Relaxed structures: ScNiSi3

One point defect at a time was put into ScNiSi3: Si vacancy (site 3 of 3); Sc interstitial. The perfect cell has 50 atoms. Its lattice was held, and the atoms relaxed.

ScNiSi3 (Cmmm), relaxed in r2SCAN:
{"group": "Cmmm", "cell": {"a": 3.832, "b": 20.61, "c": 3.821}, "sites": [["Ni", "4j", 0, 0.3877, 0.5], ["Sc", "4i", 0, 0.1696, 0], ["Si", "4i", 0, 0.4429, 0], ["Si", "4j", 0, 0.0572, 0.5], ["Si", "4j", 0, 0.2818, 0.5]]}

ScNiSi3 (Cmmm), relaxed in r2SCAN+rVV10:
{"group": "Cmmm", "cell": {"a": 3.825, "b": 20.582, "c": 3.81}, "sites": [["Ni", "4j", 0, 0.3876, 0.5], ["Sc", "4i", 0, 0.1696, 0], ["Si", "4i", 0, 0.443, 0], ["Si", "4j", 0, 0.0572, 0.5], ["Si", "4j", 0, 0.2818, 0.5]]}

A neutral Si vacancy (site 3 of 3) in ScNiSi3 (Cmmm), 50-atom cell, relaxed in r2SCAN:
49
Lattice="-3.8319 0 -7.6422 7.6638 0 -3.8211 1.916 -10.3048 3.8211" pbc="T T T"
Si 3.826 -1.228 -9.562
Sc 5.72 -6.814 -7.665
Si 1.918 -1.215 -7.653
Sc -0.043 -3.48 -7.641
Sc 3.87 -3.474 -7.635
Si -1.916 -1.187 -7.642
Si 5.746 -1.173 -7.64
Si 5.749 -9.153 -5.757
Si 1.915 -9.153 -5.706
Ni -0.002 -7.997 -5.736
Ni 3.832 -8.004 -5.732
Si 0.01 -5.815 -5.704
Si 3.832 -5.818 -5.732
Si -1.922 -4.524 -5.732
Si 1.922 -4.507 -5.746
Si 5.741 -4.507 -5.717
Ni -1.902 -2.325 -5.722
Ni 1.911 -2.325 -5.733
Ni 5.753 -2.325 -5.73
Si 0.005 -1.172 -5.743
Si 3.832 -1.183 -5.732
Si 0 -9.136 -3.821
Si 3.833 -9.137 -3.81
Si 7.67 -9.118 -3.804
Sc 5.754 -6.851 -3.844
Sc 1.944 -6.814 -3.798
Sc 0 -3.488 -3.821
Sc 3.794 -3.474 -3.828
Si 1.918 -1.173 -3.823
Si 5.746 -1.215 -3.811
Si 1.937 -9.107 -1.906
Si 5.748 -9.122 -1.911
Ni 0.002 -7.997 -1.906
Ni 3.85 -7.931 -1.916
Ni 7.646 -7.931 -1.905
Si -0.01 -5.815 -1.938
Si 3.954 -5.667 -1.902
Si 7.542 -5.667 -1.919
Si 1.922 -4.524 -1.91
Ni 5.748 -2.375 -1.911
Ni 1.902 -2.325 -1.921
Si -0.005 -1.172 -1.899
Si 3.838 -1.228 -1.902
Si 3.826 -9.118 -0.017
Si 7.663 -9.137 -0.011
Sc 5.742 -6.851 0.023
Sc 1.916 -6.789 0
Sc 0.043 -3.48 -0.001
Si 1.895 -9.107 1.906

A neutral Si vacancy (site 3 of 3) in ScNiSi3 (Cmmm), 50-atom cell, relaxed in PBEsol:
49
Lattice="-3.8207 0 -7.5693 7.6415 0 -3.7846 1.9104 -10.2881 3.7846" pbc="T T T"
Si 3.804 -1.237 -9.47
Sc 5.699 -6.795 -7.589
Sc -0.045 -3.481 -7.554
Sc 3.853 -3.474 -7.552
Si -1.91 -1.187 -7.569
Si 1.913 -1.218 -7.591
Si 1.909 -9.143 -5.654
Si 5.732 -9.143 -5.7
Ni -0.001 -7.976 -5.678
Ni 3.821 -7.986 -5.677
Si 3.821 -5.806 -5.677
Si -1.937 -4.523 -5.673
Si 1.913 -4.5 -5.687
Si 5.728 -4.5 -5.667
Ni -1.901 -2.331 -5.666
Ni 1.903 -2.325 -5.679
Ni 5.738 -2.325 -5.675
Si 0.001 -1.168 -5.683
Si 3.821 -1.18 -5.677
Si 0.002 -5.8 -5.644
Si 0 -9.124 -3.785
Si 3.824 -9.125 -3.77
Si 7.645 -9.099 -3.767
Sc 1.943 -6.795 -3.765
Sc 5.739 -6.839 -3.823
Sc 0 -3.49 -3.785
Sc 3.788 -3.474 -3.802
Si -1.911 -1.167 -3.784
Si 1.911 -1.167 -3.786
Si 5.728 -1.218 -3.763
Si 1.934 -9.085 -1.89
Si 5.731 -9.101 -1.892
Ni 0.001 -7.976 -1.891
Ni 3.842 -7.896 -1.898
Ni 7.62 -7.896 -1.887
Si -0.002 -5.8 -1.925
Si 3.996 -5.636 -1.885
Si 7.466 -5.636 -1.899
Si 1.937 -4.523 -1.896
Ni 5.731 -2.434 -1.892
Ni 1.901 -2.331 -1.903
Si -0.001 -1.168 -1.886
Si 3.837 -1.237 -1.884
Si 3.817 -9.099 -0.018
Si 7.638 -9.125 -0.014
Sc 1.91 -6.767 0
Sc 5.723 -6.839 0.038
Sc 0.045 -3.481 -0.015
Si 1.887 -9.085 1.89

A neutral Si vacancy (site 3 of 3) in ScNiSi3 (Cmmm), 50-atom cell, relaxed in r2SCAN+rVV10:
49
Lattice="-3.8253 0 -7.6199 7.6507 0 -3.81 1.9127 -10.2911 3.81" pbc="T T T"
Si 3.816 -1.228 -9.533
Sc 5.709 -6.805 -7.643
Sc -0.042 -3.475 -7.617
Sc 3.86 -3.47 -7.612
Si -1.913 -1.185 -7.62
Si 1.915 -1.215 -7.633
Si 5.736 -1.171 -7.618
Si 1.912 -9.141 -5.69
Si 5.739 -9.141 -5.74
Ni -0.001 -7.984 -5.719
Ni 3.825 -7.991 -5.715
Si 0.009 -5.806 -5.686
Si 3.825 -5.809 -5.715
Si -1.923 -4.519 -5.715
Si 1.918 -4.501 -5.728
Si 5.732 -4.501 -5.702
Ni -1.9 -2.324 -5.705
Ni 1.907 -2.323 -5.717
Ni 5.744 -2.323 -5.713
Si 0.004 -1.17 -5.725
Si 3.825 -1.182 -5.715
Si 0 -9.124 -3.81
Si 3.827 -9.126 -3.798
Si 7.657 -9.105 -3.793
Sc 1.942 -6.805 -3.787
Sc 5.744 -6.842 -3.835
Sc 0 -3.484 -3.81
Sc 3.79 -3.47 -3.818
Si 1.915 -1.171 -3.812
Si 5.736 -1.215 -3.797
Si 1.935 -9.093 -1.901
Si 5.738 -9.109 -1.905
Ni 0.001 -7.984 -1.901
Ni 3.844 -7.915 -1.911
Ni 7.632 -7.915 -1.899
Si -0.009 -5.806 -1.934
Si 3.959 -5.654 -1.897
Si 7.517 -5.654 -1.913
Si 1.923 -4.519 -1.905
Ni 5.738 -2.389 -1.905
Ni 1.9 -2.324 -1.915
Si -0.004 -1.17 -1.895
Si 3.835 -1.228 -1.896
Si 3.819 -9.105 -0.017
Si 7.649 -9.126 -0.012
Sc 1.913 -6.779 0
Sc 5.732 -6.842 0.025
Sc 0.042 -3.475 -0.003
Si 1.891 -9.093 1.901

A neutral Sc interstitial in ScNiSi3 (Cmmm), 50-atom cell, relaxed in r2SCAN:
{"group": "C2/m", "cell": {"a": 8.549, "b": 20.61, "c": 8.564, "beta": 90.13}, "sites": [["Ni", "4h", 0, 0.387, 0.5], ["Ni", "8j", 0.0969, 0.1112, 0.2975], ["Ni", "8j", 0.2021, 0.3887, 0.097], ["Sc", "2a", 0, 0, 0], ["Sc", "4g", 0, 0.1683, 0], ["Sc", "8j", 0.097, 0.3274, 0.7971], ["Sc", "8j", 0.2031, 0.1725, 0.5962], ["Si", "4g", 0, 0.4425, 0], ["Si", "4h", 0, 0.0577, 0.5], ["Si", "4h", 0, 0.2804, 0.5], ["Si", "8j", 0.0905, 0.4421, 0.2967], ["Si", "8j", 0.0988, 0.2177, 0.2972], ["Si", "8j", 0.1247, 0.0583, 0.7588], ["Si", "8j", 0.2018, 0.2823, 0.0995], ["Si", "8j", 0.2032, 0.4422, 0.5909], ["Si", "8j", 0.2416, 0.0584, 0.1246]]}

A neutral Sc interstitial in ScNiSi3 (Cmmm), 50-atom cell, relaxed in PBEsol:
{"group": "C2/m", "cell": {"a": 8.479, "b": 20.576, "c": 8.527, "beta": 90.44}, "sites": [["Ni", "4g", 0, 0.1135, 0], ["Ni", "8j", 0.097, 0.3885, 0.7973], ["Ni", "8j", 0.2023, 0.1117, 0.597], ["Sc", "2d", 0, 0.5, 0.5], ["Sc", "4h", 0, 0.3313, 0.5], ["Sc", "8j", 0.0976, 0.1729, 0.2971], ["Sc", "8j", 0.203, 0.3273, 0.097], ["Si", "4g", 0, 0.2198, 0], ["Si", "4g", 0, 0.4422, 0], ["Si", "4h", 0, 0.0574, 0.5], ["Si", "8j", 0.0868, 0.0579, 0.7954], ["Si", "8j", 0.0987, 0.2823, 0.7972], ["Si", "8j", 0.1249, 0.4418, 0.2594], ["Si", "8j", 0.2017, 0.2179, 0.5996], ["Si", "8j", 0.2045, 0.0577, 0.0873], ["Si", "8j", 0.2412, 0.4415, 0.6249]]}

A neutral Sc interstitial in ScNiSi3 (Cmmm), 50-atom cell, relaxed in r2SCAN+rVV10:
{"group": "C2/m", "cell": {"a": 8.526, "b": 20.582, "c": 8.547, "beta": 90.18}, "sites": [["Ni", "4h", 0, 0.3869, 0.5], ["Ni", "8j", 0.0969, 0.1113, 0.2974], ["Ni", "8j", 0.2022, 0.3886, 0.0969], ["Sc", "2a", 0, 0, 0], ["Sc", "4g", 0, 0.1682, 0], ["Sc", "8j", 0.097, 0.3274, 0.7971], ["Sc", "8j", 0.2031, 0.1725, 0.5963], ["Si", "4g", 0, 0.4425, 0], ["Si", "4h", 0, 0.0577, 0.5], ["Si", "4h", 0, 0.2803, 0.5], ["Si", "8j", 0.09, 0.4421, 0.2966], ["Si", "8j", 0.0987, 0.2177, 0.2972], ["Si", "8j", 0.1247, 0.0583, 0.7589], ["Si", "8j", 0.2018, 0.2822, 0.0996], ["Si", "8j", 0.2033, 0.4422, 0.5904], ["Si", "8j", 0.2415, 0.0584, 0.1246]]}
